Relaxed structures: BN

Sheets with different numbers of (0001) layers were taken from layered BN, stacked as in the bulk. Each sheet stands free in vacuum, and its atoms and in-plane lattice relaxed.

A sheet of BN (P-6m2), 4 layers, relaxed in r2SCAN+rVV10 (VASP):
8
Lattice="2.5018 0 0 -1.2509 2.1667 0 0 0 22.7166" pbc="T T F"
B 0 0 6.455
N 0 1.444 6.453
N 1.251 0.722 9.726
B 0 1.444 9.726
B 0 0 12.988
N 0 1.444 12.988
N 1.251 0.722 16.266
B 0 1.444 16.264
